Relaxed structures: Pb2HfNbO6

In Pb2HfNbO6, every Hf atom was replaced by Zr or Sn. Each began in the structure of Pb2HfNbO6, and the atoms and the lattice relaxed within its symmetry.

Pb2SnNbO6 (P4/mmm), unstable to distortion according to a learned potential, relaxed in PBEsol (VASP):
{"group": "P4/mmm", "cell": {"a": 5.76, "c": 4.065}, "sites": [["Nb", "1b", 0, 0, 0.5], ["O", "1a", 0, 0, 0], ["O", "1c", 0.5, 0.5, 0], ["O", "4k", 0.2452, 0.2452, 0.5], ["Pb", "2f", 0, 0.5, 0], ["Sn", "1d", 0.5, 0.5, 0.5]]}
